Relaxed structures: Ti7Rh

Films of Ti7Rh were cut with (010) or (100) faces. Each has the bulk's composition, and bare surfaces. Indices refer to the conventional cell of the ordered crystal (Immm). On the cubic axes of the simpler crystal in which Ti and Rh aren't told apart, (010) is of the type {110} and (100) is of the type {100}. The in-plane lattice was held at the bulk's, and all atoms relaxed.

Ti7Rh (Immm), relaxed in PBEsol:
{"group": "Immm", "cell": {"a": 3.066, "b": 4.471, "c": 18.654}, "sites": [["Rh", "2c", 0, 0, 0.5], ["Ti", "2a", 0, 0, 0], ["Ti", "4i", 0, 0, 0.2633], ["Ti", "4j", 0, 0.5, 0.1118], ["Ti", "4j", 0, 0.5, 0.3697]]}

The (010) surface of Ti7Rh (Immm), 11.2 Å film, relaxed in r2SCAN:
40
Lattice="18.866 0 0 0 3.0899 0 0 0 21.9416" pbc="T T F"
Ti 2.009 0 6.378
Ti 16.857 0 6.378
Ti 6.948 0 6.547
Ti 11.918 0 6.547
Ti 4.406 1.545 6.498
Ti 14.46 1.545 6.498
Ti 9.433 1.545 6.657
Rh 0 1.545 6.779
Ti 4.976 0 8.631
Ti 13.89 0 8.631
Ti 2.495 1.545 8.614
Ti 16.371 1.545 8.614
Ti 7.302 1.545 8.713
Ti 11.564 1.545 8.713
Ti 0 0 8.781
Rh 9.433 0 8.781
Ti 2.133 0 10.971
Ti 6.961 0 10.971
Ti 11.905 0 10.971
Ti 16.733 0 10.971
Rh 0 1.545 10.971
Ti 4.48 1.545 10.971
Ti 9.433 1.545 10.971
Ti 14.386 1.545 10.971
Ti 0 0 13.161
Rh 9.433 0 13.161
Ti 7.302 1.545 13.229
Ti 11.564 1.545 13.229
Ti 4.976 0 13.311
Ti 13.89 0 13.311
Ti 2.495 1.545 13.327
Ti 16.371 1.545 13.327
Rh 0 1.545 15.162
Ti 9.433 1.545 15.285
Ti 6.948 0 15.394
Ti 11.918 0 15.394
Ti 4.406 1.545 15.444
Ti 14.46 1.545 15.444
Ti 2.009 0 15.563
Ti 16.857 0 15.563

The (010) surface of Ti7Rh (Immm), 11.2 Å film, relaxed in PBEsol:
40
Lattice="18.6542 0 0 0 3.0663 0 0 0 21.9416" pbc="T T F"
Ti 2.022 0 6.452
Ti 16.632 0 6.452
Ti 4.37 1.533 6.547
Ti 14.285 1.533 6.547
Ti 6.893 0 6.618
Ti 11.761 0 6.618
Ti 9.327 1.533 6.677
Rh 0 1.533 6.808
Ti 2.452 1.533 8.65
Ti 16.202 1.533 8.65
Ti 4.896 0 8.653
Ti 13.758 0 8.653
Ti 0 0 8.803
Rh 9.327 0 8.793
Ti 7.204 1.533 8.751
Ti 11.45 1.533 8.751
Ti 2.139 0 10.971
Ti 6.905 0 10.971
Ti 11.749 0 10.971
Ti 16.515 0 10.971
Rh 0 1.533 10.971
Ti 4.458 1.533 10.971
Ti 9.327 1.533 10.971
Ti 14.197 1.533 10.971
Ti 0 0 13.139
Rh 9.327 0 13.148
Ti 7.204 1.533 13.19
Ti 11.45 1.533 13.19
Ti 4.896 0 13.288
Ti 13.758 0 13.288
Ti 2.452 1.533 13.292
Ti 16.202 1.533 13.292
Rh 0 1.533 15.134
Ti 6.893 0 15.324
Ti 11.761 0 15.324
Ti 9.327 1.533 15.264
Ti 4.37 1.533 15.394
Ti 14.285 1.533 15.394
Ti 2.022 0 15.49
Ti 16.632 0 15.49

The (100) surface of Ti7Rh (Immm), 7.7 Å film, relaxed in r2SCAN:
40
Lattice="18.866 0 0 0 4.5315 0 0 0 19.1325" pbc="T T F"
Ti 7.197 0 6.547
Ti 11.669 0 6.547
Ti 2.506 0 6.619
Ti 16.36 0 6.619
Rh 0 2.266 6.638
Ti 4.667 2.266 6.577
Ti 14.199 2.266 6.577
Ti 9.433 2.266 6.73
Ti 0 0 7.912
Rh 9.433 0 7.944
Ti 2.054 2.266 7.974
Ti 6.927 2.266 8.048
Ti 11.939 2.266 8.048
Ti 16.812 2.266 7.974
Ti 5.019 0 8.086
Ti 13.847 0 8.086
Ti 2.396 0 9.566
Ti 7.391 0 9.566
Ti 11.475 0 9.566
Ti 16.47 0 9.566
Rh 0 2.266 9.566
Ti 4.42 2.266 9.566
Ti 9.433 2.266 9.566
Ti 14.446 2.266 9.566
Ti 5.019 0 11.047
Ti 13.847 0 11.047
Ti 6.927 2.266 11.085
Ti 11.939 2.266 11.085
Ti 0 0 11.22
Rh 9.433 0 11.188
Ti 2.054 2.266 11.158
Ti 16.812 2.266 11.158
Ti 9.433 2.266 12.402
Ti 2.506 0 12.514
Ti 16.36 0 12.514
Rh 0 2.266 12.494
Ti 7.197 0 12.585
Ti 11.669 0 12.585
Ti 4.667 2.266 12.556
Ti 14.199 2.266 12.556

The (100) surface of Ti7Rh (Immm), 7.7 Å film, relaxed in PBEsol:
40
Lattice="18.6542 0 0 0 4.4708 0 0 0 19.1325" pbc="T T F"
Ti 2.47 0 6.642
Ti 7.127 0 6.556
Ti 11.528 0 6.556
Ti 16.184 0 6.642
Ti 4.643 2.235 6.561
Ti 14.011 2.235 6.561
Rh 0 2.235 6.728
Ti 9.327 2.235 6.718
Ti 0 0 7.96
Rh 9.327 0 7.99
Ti 2.111 2.235 7.997
Ti 6.886 2.235 8.022
Ti 11.768 2.235 8.022
Ti 16.543 2.235 7.997
Ti 4.933 0 8.062
Ti 13.721 0 8.062
Ti 2.37 0 9.566
Ti 7.247 0 9.566
Ti 11.407 0 9.566
Ti 16.285 0 9.566
Rh 0 2.235 9.566
Ti 4.453 2.235 9.566
Ti 9.327 2.235 9.566
Ti 14.201 2.235 9.566
Ti 4.933 0 11.07
Rh 9.327 0 11.143
Ti 13.721 0 11.07
Ti 2.111 2.235 11.136
Ti 6.886 2.235 11.11
Ti 11.768 2.235 11.11
Ti 16.543 2.235 11.136
Ti 0 0 11.173
Rh 0 2.235 12.405
Ti 9.327 2.235 12.414
Ti 2.47 0 12.491
Ti 16.184 0 12.491
Ti 7.127 0 12.576
Ti 11.528 0 12.576
Ti 4.643 2.235 12.572
Ti 14.011 2.235 12.572
